Fe3TlO4 (I4/m)

The starting structure is that of Pd3TlO4 (Fm-3m), with Pd replaced by Fe.

VASP relaxed the atoms and the lattice in PBE+U, with PBE PAW potentials (O, Fe_pv, Tl_d), a 520 eV cutoff, Gaussian smearing of 0.05 eV, U = 5.3 eV on Fe d and 4×4×4 k-points along the computed cell's own vectors. r2SCAN was run once at that geometry, with no U, from the same starting spins. The spins are collinear and spin–orbit coupling is left out, so no moment has an orbital part. An atom's moment is the part within a sphere round it, so the atoms' moments needn't add up to the cell's. In a test, such moments on V to Ni lay typically 0.2 to 0.4 μB from measured ordered moments. In a test, a search of spin orders like the one below ended with antiparallel spins for three in four known antiferromagnets, and with parallel ones for seven in eight ferromagnets.

Computing times, on virtual CPUs of a shared Intel Xeon server
Method | k-points | Work | Runs | Total CPU time
PBE+U (VASP) | 4×4×4 | 1 cell of 16 atoms, relaxed | 7 | 1.9 h
r2SCAN (VASP) | 4×4×4 | 1 cell of 16 atoms, fixed geometry | 1 | 61 min
A total includes any relaxation, mostly from another method's geometry, and further runs for band edges, spin states, other properties or references, whose cells and meshes can differ.

A machine-learned potential finds that the relaxed structure, once disturbed, distorts and gains about 8 meV per atom or more. The relaxed crystal lies within 0.1 Å of the higher symmetry Fm-3m. In a test of crystals so near a higher symmetry, about one in twenty had stopped over 1 meV per atom short of its minimum. The PBE+U formation energy is against the pure elements, each relaxed by the same method but with no U on Fe. It includes the fitted corrections of Wang et al. (2021) that the Materials Project uses: −0.687 eV for each O and −2.256 eV for each Fe. In a test on known compounds, such values lay typically 0.05 eV per atom from measured enthalpies, and over 0.18 in one case of ten. It doesn't show whether the crystal is stable against other compounds.

The crystal is tetragonal (I4/m). Its 16-atom cell in fractional coordinates:
a, b, c = 6.83, 6.836, 6.83 Å; α, β, γ = 59.97°, 60.06°, 59.97°
O 0.1449 0.5688 0.1429
O 0.8566 0.8551 0.4312
O 0.8571 0.8566 0.8551
O 0.4312 0.8571 0.8566
O 0.1429 0.1434 0.1449
O 0.5688 0.1429 0.1434
O 0.8551 0.4312 0.8571
O 0.1434 0.1449 0.5688
Fe 0 0.5 0.5
Fe 0 0.5 0
Fe 0 0 0.5
Fe 0.5 0 0
Fe 0.5 0.5 0
Fe 0.5 0 0.5
Tl 0.5 0.5 0.5
Tl 0 0 0

Spin moments in μB, in the same order of atoms:
PBE+U: 0.03 −0.03 0.03 −0.03 0.03 −0.03 0.03 −0.03 3.75 3.76 −3.75 3.75 −3.75 −3.76 0.00 0.00
r2SCAN: 0.05 −0.05 0.05 −0.05 0.05 −0.05 0.05 −0.05 3.60 3.63 −3.60 3.60 −3.60 −3.63 0.00 0.00

Property | Method and value
Net spin moment of the 16-atom cell | PBE+U gives 0.00 μB, r2SCAN gives 0.00 μB
Formation energy | PBE+U gives −1.266 eV/atom
Volume | PBE+U gives 14.09 Å³ per atom

In PBE+U the state given has antiparallel spins that cancel, and a gap at the computed k-points. Its spins started with sizes of 5 μB on Fe. The crystal was first relaxed from a start with parallel spins, and two other patterns of signs were then tried at that geometry. The lower lay 63 meV per atom of Fe below the first state, so it was relaxed in its turn and is the one given. The first had parallel spins, with a net moment of 24.00 μB for this cell. An order that wasn't tried may lie lower. The relaxation kept the symmetry of the atoms and their starting spins. Any distortions of under 0.02 Å were then averaged out. The crystal started in the space group Fm-3m and ended in I4/m. That change may belong to this one state at 0 K, and need not be seen in a sample.